Relaxed structures: Be2HgZn3Te6

In Be2HgZn3Te6, one Te atom in 18 (site 6 of 6) was replaced by S, Cl or Bi. All runs used one cell of 36 atoms, in which the atoms and the lattice relaxed.

Be2HgZn3Te6 (Cm), relaxed in r2SCAN:
{"group": "Cm", "cell": {"a": 15.94, "b": 4.238, "c": 10.147, "beta": 105.68}, "sites": [["Be", "2a", 0.0571, 0.5, 0.1101], ["Be", "2a", 0.1127, 0.5, 0.7276], ["Hg", "2a", 0.3886, 0.5, 0.7772], ["Te", "2a", 0.0054, 0.5, 0.8611], ["Te", "2a", 0.0985, 0, 0.587], ["Te", "2a", 0.1425, 0, 0.1783], ["Te", "2a", 0.253, 0.5, 0.9011], ["Te", "2a", 0.3169, 0.5, 0.4942], ["Te", "2a", 0.4363, 0, 0.2231], ["Zn", "2a", 0.2158, 0, 0.4447], ["Zn", "2a", 0.2727, 0, 0.0608], ["Zn", "2a", 0.4506, 0.5, 0.3848]]}

Be2HgZn3Te6 (Cm), relaxed in PBEsol:
{"group": "Cm", "cell": {"a": 15.787, "b": 4.201, "c": 10.059, "beta": 105.67}, "sites": [["Be", "2a", 0.0573, 0.5, 0.1103], ["Be", "2a", 0.1126, 0.5, 0.7269], ["Hg", "2a", 0.3889, 0.5, 0.7772], ["Te", "2a", 0.0057, 0.5, 0.8613], ["Te", "2a", 0.0983, 0, 0.5879], ["Te", "2a", 0.142, 0, 0.1784], ["Te", "2a", 0.2527, 0.5, 0.9007], ["Te", "2a", 0.317, 0.5, 0.4941], ["Te", "2a", 0.4364, 0, 0.2226], ["Zn", "2a", 0.2156, 0, 0.4451], ["Zn", "2a", 0.2726, 0, 0.061], ["Zn", "2a", 0.4509, 0.5, 0.3846]]}

Be2HgZn3Te6 (Cm), relaxed in HSE06:
{"group": "Cm", "cell": {"a": 15.95, "b": 4.24, "c": 10.154, "beta": 105.63}, "sites": [["Be", "2a", 0.057, 0.5, 0.1097], ["Be", "2a", 0.1126, 0.5, 0.7284], ["Hg", "2a", 0.3894, 0.5, 0.7774], ["Te", "2a", 0.0054, 0.5, 0.8615], ["Te", "2a", 0.0984, 0, 0.5894], ["Te", "2a", 0.1415, 0, 0.1774], ["Te", "2a", 0.2528, 0.5, 0.8992], ["Te", "2a", 0.3171, 0.5, 0.4953], ["Te", "2a", 0.4369, 0, 0.2222], ["Zn", "2a", 0.2153, 0, 0.4448], ["Zn", "2a", 0.2725, 0, 0.06], ["Zn", "2a", 0.4511, 0.5, 0.3849]]}

S substituting for Te (site 6 of 6) in Be2HgZn3Te6 (Cm), 1 in 18, relaxed in r2SCAN:
36
Lattice="-2.7625 0 9.6955 -7.9243 -6.3066 -0.0223 7.9243 -6.3066 0.0223" pbc="T T T"
Zn -3.752 -6.325 0.611
Zn 4.172 -4.186 0.633
Zn 3.956 -8.409 0.676
Be 0.718 -10.275 1.117
Be 0.718 -6.543 1.117
Be 0.572 -2.102 1.077
S 1.747 -8.409 1.712
Te -6.16 -6.252 1.713
Te 1.764 -4.259 1.735
Te -1.688 -2.102 2.147
Te -1.563 -10.478 2.154
Te -1.563 -6.339 2.154
Zn -1.858 -8.409 3.746
Zn 6.088 -6.29 3.74
Zn -1.836 -4.22 3.718
Zn 2.166 -8.409 4.098
Zn -5.738 -6.296 4.295
Zn 2.186 -4.215 4.317
Te -4.28 -8.409 4.768
Te 3.648 -6.329 4.786
Te -4.276 -4.181 4.764
Te -0.017 -8.409 5.65
Te -7.989 -6.305 5.679
Te -0.064 -4.206 5.701
Be -0.222 -10.503 7.048
Be -0.222 -6.315 7.048
Be -0.221 -2.102 7.058
Hg -3.914 -8.409 7.507
Hg 3.988 -6.317 7.58
Hg -3.937 -4.194 7.557
Te -2.275 -10.487 8.373
Te -2.275 -6.331 8.373
Te -2.286 -2.102 8.355
Te -6.401 -8.409 8.726
Te 1.487 -6.32 8.787
Te -6.437 -4.191 8.764

S substituting for Te (site 6 of 6) in Be2HgZn3Te6 (Cm), 1 in 18, relaxed in PBEsol:
36
Lattice="-2.7359 0 9.6123 -7.8478 -6.2517 -0.022 7.8478 -6.2517 0.022" pbc="T T T"
Zn -3.719 -6.27 0.607
Zn 4.129 -4.149 0.629
Zn 3.91 -8.336 0.674
Be 0.718 -10.188 1.109
Be 0.718 -6.484 1.109
Be 0.568 -2.084 1.073
S 1.728 -8.336 1.7
Te -6.112 -6.196 1.697
Te 1.736 -4.224 1.719
Te -1.543 -10.388 2.128
Te -1.543 -6.283 2.128
Te -1.673 -2.084 2.122
Zn -1.836 -8.336 3.711
Zn 6.033 -6.235 3.705
Zn -1.814 -4.184 3.683
Zn 2.143 -8.336 4.062
Zn -5.687 -6.24 4.262
Zn 2.16 -4.18 4.284
Te -4.239 -8.336 4.726
Te 3.616 -6.275 4.749
Te -4.232 -4.145 4.727
Te -0.017 -8.336 5.607
Te -7.916 -6.25 5.637
Te -0.069 -4.169 5.659
Be -0.219 -10.41 6.978
Be -0.219 -6.261 6.978
Be -0.219 -2.084 6.99
Hg -3.872 -8.336 7.445
Hg 3.952 -6.263 7.517
Hg -3.896 -4.157 7.495
Te -2.248 -10.398 8.303
Te -2.248 -6.273 8.303
Te -2.258 -2.084 8.288
Te -6.342 -8.336 8.647
Te 1.468 -6.265 8.709
Te -6.379 -4.154 8.687

S substituting for Te (site 6 of 6) in Be2HgZn3Te6 (Cm), 1 in 18, relaxed in HSE06:
36
Lattice="-2.7602 0 9.7046 -7.9285 -6.3084 -0.0253 7.9285 -6.3084 0.0253" pbc="T T T"
Zn -3.755 -6.327 0.602
Zn 4.174 -4.187 0.628
Zn 3.956 -8.411 0.666
Be 0.716 -10.28 1.112
Be 0.716 -6.542 1.112
Be 0.573 -2.103 1.075
S 1.735 -8.411 1.705
Te -6.176 -6.253 1.704
Te 1.753 -4.261 1.729
Te -1.553 -10.48 2.147
Te -1.553 -6.342 2.147
Te -1.677 -2.103 2.138
Zn 6.1 -6.293 3.747
Zn -1.829 -4.221 3.722
Zn -1.853 -8.411 3.752
Zn 2.161 -8.411 4.107
Zn -5.747 -6.297 4.298
Zn 2.181 -4.217 4.324
Te -4.281 -8.411 4.783
Te 3.653 -6.331 4.805
Te -4.275 -4.183 4.779
Te -0.022 -8.411 5.679
Te -7.998 -6.307 5.703
Te -0.07 -4.207 5.728
Be -0.222 -10.506 7.062
Be -0.222 -6.317 7.062
Be -0.222 -2.103 7.072
Hg -3.901 -8.411 7.517
Hg 4.006 -6.319 7.591
Hg -3.923 -4.195 7.566
Te -2.273 -10.49 8.384
Te -2.273 -6.332 8.384
Te -2.284 -2.103 8.368
Te -6.398 -8.411 8.714
Te 1.495 -6.321 8.777
Te -6.433 -4.193 8.752

Cl substituting for Te (site 6 of 6) in Be2HgZn3Te6 (Cm), 1 in 18, relaxed in r2SCAN:
36
Lattice="-2.7922 0 9.7232 -8.0601 -6.3345 -0.0367 8.0601 -6.3345 0.0367" pbc="T T T"
Zn 4.827 -8.446 0.295
Zn -3.871 -6.337 0.612
Zn 4.189 -4.22 0.649
Be 0.66 -2.112 1.049
Be 0.594 -10.444 1.102
Be 0.594 -6.448 1.102
Te -6.28 -6.261 1.71
Te 1.78 -4.297 1.747
Cl 1.47 -8.446 1.79
Te -1.661 -10.546 2.148
Te -1.661 -6.346 2.148
Te -1.546 -2.112 2.219
Zn -1.937 -8.446 3.728
Zn 6.184 -6.301 3.791
Zn -1.876 -4.257 3.755
Zn -5.868 -6.342 4.305
Zn 2.192 -4.216 4.341
Zn 2.26 -8.446 4.471
Te -4.35 -4.227 4.736
Te -4.373 -8.446 4.767
Te 3.71 -6.331 4.773
Te -0.069 -8.446 5.673
Te -8.139 -6.325 5.697
Te -0.079 -4.233 5.733
Be -0.211 -10.526 7.089
Be -0.211 -6.366 7.089
Be -0.275 -2.112 7.116
Hg -4.066 -8.446 7.563
Hg 4.168 -6.198 7.593
Hg -3.892 -4.36 7.556
Te -2.233 -10.437 8.422
Te -2.233 -6.455 8.422
Te -2.369 -2.112 8.362
Te 1.571 -6.289 8.747
Te -6.489 -4.268 8.711
Te -6.584 -8.446 8.77

Cl substituting for Te (site 6 of 6) in Be2HgZn3Te6 (Cm), 1 in 18, relaxed in PBEsol:
36
Lattice="-2.7685 0 9.637 -7.9731 -6.2864 -0.031 7.9731 -6.2864 0.031" pbc="T T T"
Zn 4.805 -8.382 0.263
Zn -3.828 -6.292 0.618
Zn 4.145 -4.185 0.649
Be 0.598 -10.358 1.101
Be 0.598 -6.406 1.101
Be 0.666 -2.095 1.052
Te -6.22 -6.213 1.702
Te 1.753 -4.265 1.733
Cl 1.461 -8.382 1.771
Te -1.639 -10.464 2.131
Te -1.639 -6.3 2.131
Te -1.517 -2.095 2.203
Zn -1.922 -8.382 3.704
Zn 6.115 -6.253 3.749
Zn -1.859 -4.225 3.718
Zn -5.812 -6.292 4.281
Zn 2.161 -4.185 4.312
Zn 2.211 -8.382 4.363
Te 3.665 -6.287 4.731
Te -4.309 -4.191 4.7
Te -4.33 -8.382 4.754
Te -0.076 -8.382 5.628
Te -8.063 -6.277 5.661
Te -0.09 -4.2 5.692
Be -0.22 -10.446 7.01
Be -0.22 -6.318 7.01
Be -0.274 -2.095 7.038
Hg -4.014 -8.382 7.518
Hg 4.111 -6.177 7.514
Hg -3.862 -4.301 7.483
Te -2.226 -10.374 8.345
Te -2.226 -6.39 8.345
Te -2.341 -2.095 8.297
Te -6.429 -4.25 8.627
Te -6.514 -8.382 8.691
Te 1.544 -6.228 8.658

Cl substituting for Te (site 6 of 6) in Be2HgZn3Te6 (Cm), 1 in 18, relaxed in HSE06:
36
Lattice="-2.788 0 9.7347 -8.0444 -6.3429 -0.0357 8.0444 -6.3429 0.0357" pbc="T T T"
Zn 4.713 -8.457 0.376
Zn -3.851 -6.34 0.606
Zn 4.193 -4.231 0.642
Be 0.654 -2.114 1.04
Be 0.588 -10.484 1.101
Be 0.588 -6.43 1.101
Te -6.276 -6.288 1.704
Te 1.769 -4.284 1.739
Cl 1.444 -8.457 1.765
Te -1.643 -10.559 2.162
Te -1.643 -6.355 2.162
Te -1.528 -2.114 2.21
Zn -1.911 -8.457 3.761
Zn 6.188 -6.319 3.798
Zn -1.856 -4.253 3.763
Zn -5.857 -6.345 4.315
Zn 2.211 -8.457 4.375
Zn 2.188 -4.226 4.351
Te 3.694 -6.359 4.741
Te -4.351 -4.213 4.706
Te -4.355 -8.457 4.821
Te -0.065 -8.457 5.722
Te -8.122 -6.329 5.734
Te -0.077 -4.242 5.77
Be -0.214 -10.534 7.123
Be -0.214 -6.38 7.123
Be -0.261 -2.114 7.133
Hg 4.143 -6.239 7.542
Hg -3.902 -4.332 7.506
Hg -3.996 -8.457 7.588
Te -2.255 -10.49 8.437
Te -2.255 -6.424 8.437
Te -2.352 -2.114 8.372
Te -6.47 -4.257 8.727
Te -6.52 -8.457 8.761
Te 1.574 -6.314 8.763

Bi substituting for Te (site 6 of 6) in Be2HgZn3Te6 (Cm), 1 in 18, relaxed in r2SCAN:
36
Lattice="-2.8255 0 9.7536 -7.9913 -6.3638 0.0098 7.9913 -6.3638 -0.0098" pbc="T T T"
Zn 4.181 -8.485 0.629
Zn -3.807 -6.343 0.588
Zn 4.185 -4.263 0.578
Be 0.574 -10.673 1.115
Be 0.574 -6.297 1.115
Be 0.615 -2.121 1.061
Bi 1.759 -8.485 1.682
Te -6.209 -6.389 1.737
Te 1.783 -4.218 1.727
Te -1.665 -10.619 2.189
Te -1.665 -6.351 2.189
Te -1.606 -2.121 2.169
Zn 6.111 -6.379 3.736
Zn -1.88 -4.227 3.746
Zn -1.878 -8.485 3.751
Zn -5.805 -6.371 4.345
Zn 2.186 -4.235 4.335
Zn 2.131 -8.485 4.36
Te -4.317 -8.485 4.837
Te 3.656 -6.378 4.77
Te -4.335 -4.228 4.78
Te -8.075 -6.362 5.736
Te -0.084 -4.244 5.727
Te -0.106 -8.485 5.757
Be -0.243 -10.611 7.116
Be -0.243 -6.359 7.116
Be -0.254 -2.121 7.099
Hg 4.022 -6.329 7.532
Hg -3.969 -4.277 7.542
Hg -3.977 -8.485 7.608
Te -2.33 -10.603 8.419
Te -2.33 -6.367 8.419
Te -2.354 -2.121 8.369
Te -6.487 -8.485 8.803
Te 1.541 -6.372 8.772
Te -6.45 -4.234 8.781

Bi substituting for Te (site 6 of 6) in Be2HgZn3Te6 (Cm), 1 in 18, relaxed in PBEsol:
36
Lattice="-2.8014 0 9.6684 -7.9141 -6.3087 0.0123 7.9141 -6.3087 -0.0123" pbc="T T T"
Zn 4.143 -8.412 0.626
Zn -3.773 -6.286 0.586
Zn 4.141 -4.228 0.574
Be 0.612 -2.103 1.05
Be 0.564 -10.588 1.103
Be 0.564 -6.235 1.103
Bi 1.729 -8.412 1.661
Te -6.155 -6.334 1.724
Te 1.759 -4.18 1.711
Te -1.584 -2.103 2.147
Te -1.646 -10.526 2.168
Te -1.646 -6.297 2.168
Zn -1.853 -8.412 3.721
Zn 6.056 -6.324 3.703
Zn -1.859 -4.191 3.715
Zn 2.094 -8.412 4.317
Zn -5.755 -6.316 4.315
Zn 2.159 -4.199 4.303
Te 3.618 -6.326 4.717
Te -4.296 -4.189 4.729
Te -4.273 -8.412 4.795
Te -0.111 -8.412 5.722
Te -8.002 -6.307 5.7
Te -0.087 -4.208 5.688
Be -0.252 -2.103 7.032
Be -0.245 -10.52 7.052
Be -0.245 -6.303 7.052
Hg -3.934 -8.412 7.542
Hg 3.985 -6.275 7.453
Hg -3.929 -4.239 7.466
Te -2.307 -10.514 8.349
Te -2.307 -6.309 8.349
Te -2.332 -2.103 8.296
Te -6.427 -8.412 8.727
Te 1.527 -6.321 8.693
Te -6.387 -4.194 8.705

Bi substituting for Te (site 6 of 6) in Be2HgZn3Te6 (Cm), 1 in 18, relaxed in HSE06:
36
Lattice="-2.8358 0 9.7416 -7.9949 -6.3889 0.0171 7.9949 -6.3889 -0.0171" pbc="T T T"
Zn 4.199 -8.518 0.584
Zn -3.81 -6.368 0.576
Zn 4.185 -4.28 0.558
Be 0.59 -10.727 1.138
Be 0.59 -6.31 1.138
Be 0.614 -2.13 1.051
Bi 1.761 -8.518 1.647
Te -6.226 -6.427 1.729
Te 1.769 -4.221 1.712
Te -1.655 -10.664 2.18
Te -1.655 -6.373 2.18
Te -1.6 -2.13 2.152
Zn -1.885 -8.518 3.73
Zn 6.111 -6.408 3.716
Zn -1.883 -4.24 3.734
Zn 2.166 -4.241 4.333
Zn 2.123 -8.518 4.417
Zn -5.829 -6.407 4.35
Te -4.324 -8.518 4.846
Te 3.639 -6.397 4.754
Te -4.356 -4.251 4.771
Te -0.106 -4.258 5.741
Te -0.134 -8.518 5.77
Te -8.101 -6.39 5.758
Be -0.259 -10.658 7.109
Be -0.259 -6.379 7.109
Be -0.268 -2.13 7.092
Hg 4.044 -6.35 7.524
Hg -3.951 -4.298 7.541
Hg -3.974 -8.518 7.609
Te -2.331 -10.634 8.428
Te -2.331 -6.403 8.428
Te -2.367 -2.13 8.355
Te 1.54 -6.391 8.728
Te -6.455 -4.257 8.745
Te -6.498 -8.518 8.779
